Relaxed structures: PdAgCu4Sn2

One point defect at a time was put into PdAgCu4Sn2: Sn-on-Cu antisite (site 1 of 4); Cu vacancy (site 3 of 4); Sn-on-Pd antisite. The perfect cell has 32 atoms. Its lattice was held, and the atoms relaxed.

A neutral Sn-on-Cu antisite (site 1 of 4) in PdAgCu4Sn2 (Pm), 32-atom cell, relaxed in r2SCAN:
32
Lattice="4.7678 -4.4122 -5.7397 -4.7678 -4.4122 5.7397 -4.8061 -4.4122 -5.774" pbc="T T T"
Pd -0.892 -8.879 -10.124
Cu 0.88 -6.618 -7.298
Cu -0.789 -8.882 -7.211
Sn -3.32 -8.925 -5.763
Sn -1.361 -6.618 -5.814
Pd -5.66 -8.77 -4.384
Pd -0.861 -8.834 -4.393
Cu -4.008 -6.618 -4.361
Pd -0.861 -4.403 -4.393
Cu -3.901 -11.031 -4.311
Cu 0.933 -6.618 -4.214
Sn -6.243 -11.031 -3.074
Ag -3.294 -8.788 -2.872
Sn -6.327 -6.618 -2.868
Ag -3.294 -4.449 -2.872
Sn -1.379 -2.206 -2.869
Ag 1.441 -4.283 -2.81
Sn -1.496 -6.618 -2.735
Cu -5.557 -8.767 -1.471
Cu -0.816 -8.851 -1.361
Cu -4.108 -6.618 -1.36
Cu 0.754 -6.618 -1.437
Cu -0.816 -4.385 -1.361
Cu 0.649 -2.206 -1.121
Cu -6.369 -6.618 -0.104
Cu -1.476 -6.618 -0.059
Cu -1.645 -2.206 -0.061
Sn -3.21 -8.828 -0.02
Sn -8.088 -8.724 -0.023
Sn -3.21 -4.409 -0.02
Cu -4.01 -6.618 1.19
Ag -3.327 -4.541 2.93

A neutral Sn-on-Cu antisite (site 1 of 4) in PdAgCu4Sn2 (Pm), 32-atom cell, relaxed in PBEsol:
32
Lattice="4.7514 -4.3873 -5.6782 -4.7514 -4.3873 5.6782 -4.7873 -4.3873 -5.7103" pbc="T T T"
Pd -0.88 -8.824 -10.013
Cu 0.86 -6.581 -7.23
Cu -0.78 -8.831 -7.134
Sn -3.294 -8.881 -5.697
Sn -1.352 -6.581 -5.747
Sn 1.559 -4.396 -5.694
Cu -3.934 -10.968 -4.261
Pd -0.849 -8.782 -4.327
Pd -5.632 -8.725 -4.334
Cu -3.994 -6.581 -4.345
Pd -0.849 -4.38 -4.327
Cu 0.924 -6.581 -4.174
Sn -6.279 -10.968 -3.035
Ag -3.284 -8.733 -2.844
Sn -6.299 -6.581 -2.835
Ag -3.284 -4.429 -2.844
Ag 1.447 -4.295 -2.779
Sn -1.419 -2.194 -2.84
Sn -1.516 -6.581 -2.7
Cu -5.532 -8.719 -1.456
Cu -0.806 -8.803 -1.358
Cu 0.736 -6.581 -1.413
Cu -0.806 -4.359 -1.358
Cu -4.08 -6.581 -1.334
Cu 0.679 -2.194 -1.176
Cu -6.324 -6.581 -0.084
Cu -1.603 -2.194 -0.063
Sn -8.046 -8.668 -0.019
Cu -1.473 -6.581 -0.049
Sn -3.192 -4.379 -0.016
Cu -3.99 -6.581 1.222
Ag -3.304 -4.48 2.9

A neutral Cu vacancy (site 3 of 4) in PdAgCu4Sn2 (Pm), 32-atom cell, relaxed in r2SCAN:
31
Lattice="4.7678 -4.4122 -5.7397 -4.7678 -4.4122 5.7397 -4.8061 -4.4122 -5.774" pbc="T T T"
Pd -0.89 -8.824 -10.178
Cu -0.813 -8.824 -7.125
Cu 0.726 -6.648 -7.041
Sn -3.225 -8.824 -5.769
Cu -1.569 -6.63 -5.82
Cu -3.981 -11.031 -4.453
Pd -5.647 -8.824 -4.466
Cu -3.981 -6.618 -4.453
Pd -0.863 -8.824 -4.366
Cu 0.803 -6.617 -4.425
Pd -0.853 -4.412 -4.337
Sn -6.186 -10.987 -2.864
Sn -6.186 -6.662 -2.864
Sn -1.467 -6.634 -2.873
Ag -3.34 -4.412 -2.87
Ag -3.427 -8.824 -2.811
Ag 1.513 -4.412 -2.844
Cu -0.794 -8.824 -1.376
Cu -0.775 -4.412 -1.412
Cu -4.042 -6.589 -1.301
Cu 0.74 -6.637 -1.309
Cu 0.74 -2.187 -1.309
Cu -6.336 -6.606 -0.08
Cu -1.55 -6.631 -0.084
Cu -1.55 -2.193 -0.084
Sn -7.937 -8.824 -0.039
Sn -3.282 -8.824 -0.028
Sn -3.202 -4.412 -0.005
Cu -3.964 -6.62 1.315
Sn -6.235 -6.603 2.867
Ag -3.287 -4.412 2.902

A neutral Cu vacancy (site 3 of 4) in PdAgCu4Sn2 (Pm), 32-atom cell, relaxed in PBEsol:
31
Lattice="4.7514 -4.3873 -5.6782 -4.7514 -4.3873 5.6782 -4.7873 -4.3873 -5.7103" pbc="T T T"
Pd -0.877 -8.775 -10.067
Cu -0.804 -8.775 -7.057
Cu 0.725 -6.609 -6.97
Sn -3.199 -8.775 -5.708
Cu -1.542 -6.591 -5.743
Cu -3.975 -10.972 -4.408
Pd -5.619 -8.775 -4.429
Cu -3.975 -6.578 -4.408
Pd -0.854 -8.775 -4.308
Cu 0.799 -6.579 -4.343
Pd -0.84 -4.387 -4.27
Sn -6.182 -10.915 -2.827
Ag -3.422 -8.775 -2.785
Sn -6.182 -6.635 -2.827
Sn -1.507 -6.599 -2.838
Ag -3.33 -4.387 -2.843
Ag 1.524 -4.387 -2.813
Cu -0.782 -8.775 -1.371
Cu -0.763 -4.387 -1.413
Cu -4.026 -6.553 -1.291
Cu 0.735 -6.598 -1.323
Cu 0.735 -2.177 -1.323
Cu -6.294 -6.571 -0.065
Cu -1.535 -6.596 -0.077
Cu -1.535 -2.179 -0.077
Sn -7.886 -8.775 -0.044
Sn -3.268 -8.775 -0.026
Sn -3.187 -4.387 -0.005
Cu -3.952 -6.583 1.335
Sn -6.258 -6.563 2.84
Ag -3.27 -4.387 2.866

A neutral Sn-on-Pd antisite in PdAgCu4Sn2 (Pm), 32-atom cell, relaxed in r2SCAN:
32
Lattice="4.7678 -4.4122 -5.7397 -4.7678 -4.4122 5.7397 -4.8061 -4.4122 -5.774" pbc="T T T"
Pd -0.893 -8.824 -10.145
Sn -1.599 -6.728 -8.546
Cu -0.728 -8.824 -7.195
Cu 0.708 -6.591 -7.148
Sn -2.99 -8.824 -5.891
Cu -1.513 -6.591 -5.817
Sn -3.241 -4.412 -5.766
Cu 0.822 -6.616 -4.458
Cu -3.929 -11.036 -4.38
Sn -5.517 -8.824 -4.429
Cu -3.929 -6.613 -4.38
Pd -0.881 -4.412 -4.43
Pd -0.815 -8.824 -4.339
Sn -1.412 -6.603 -2.876
Ag -3.287 -4.412 -2.879
Ag 1.33 -4.412 -2.854
Sn -1.412 -2.222 -2.876
Ag -3.217 -8.824 -2.833
Sn -6.367 -6.508 -2.806
Cu -5.579 -8.824 -1.42
Cu -0.783 -8.824 -1.355
Cu -4.06 -6.646 -1.408
Cu -0.842 -4.412 -1.357
Cu 0.669 -6.604 -1.203
Cu 0.669 -2.22 -1.203
Cu -6.281 -6.645 -0.077
Cu -1.626 -6.636 -0.089
Sn -3.318 -4.412 -0.066
Cu -1.626 -2.189 -0.089
Sn -3.24 -8.824 -0.022
Cu -3.946 -6.62 1.282
Ag -3.298 -4.412 2.931

A neutral Sn-on-Pd antisite in PdAgCu4Sn2 (Pm), 32-atom cell, relaxed in PBEsol:
32
Lattice="4.7514 -4.3873 -5.6782 -4.7514 -4.3873 5.6782 -4.7873 -4.3873 -5.7103" pbc="T T T"
Pd -0.88 -8.775 -10.033
Sn -1.626 -6.696 -8.448
Cu -0.719 -8.775 -7.121
Cu 0.71 -6.553 -7.092
Sn -2.973 -8.775 -5.817
Cu -1.486 -6.559 -5.746
Sn -5.496 -8.775 -4.363
Cu 0.819 -6.581 -4.397
Pd -0.872 -4.387 -4.383
Cu -3.931 -10.979 -4.327
Pd -0.803 -8.775 -4.283
Cu -3.931 -6.571 -4.327
Ag -3.271 -4.387 -2.852
Ag -3.206 -8.775 -2.813
Sn -1.434 -6.565 -2.844
Sn -6.377 -6.466 -2.77
Ag 1.321 -4.387 -2.82
Sn -1.434 -2.21 -2.844
Cu -5.553 -8.775 -1.415
Cu -0.776 -8.775 -1.352
Cu -4.042 -6.609 -1.414
Cu -0.842 -4.387 -1.345
Cu 0.67 -6.565 -1.208
Cu 0.67 -2.21 -1.208
Cu -6.237 -6.603 -0.068
Cu -1.601 -6.596 -0.068
Sn -3.299 -4.387 -0.067
Cu -1.601 -2.178 -0.068
Sn -7.969 -8.775 -0.029
Sn -3.219 -8.775 -0.021
Cu -3.933 -6.581 1.281
Ag -3.277 -4.387 2.895
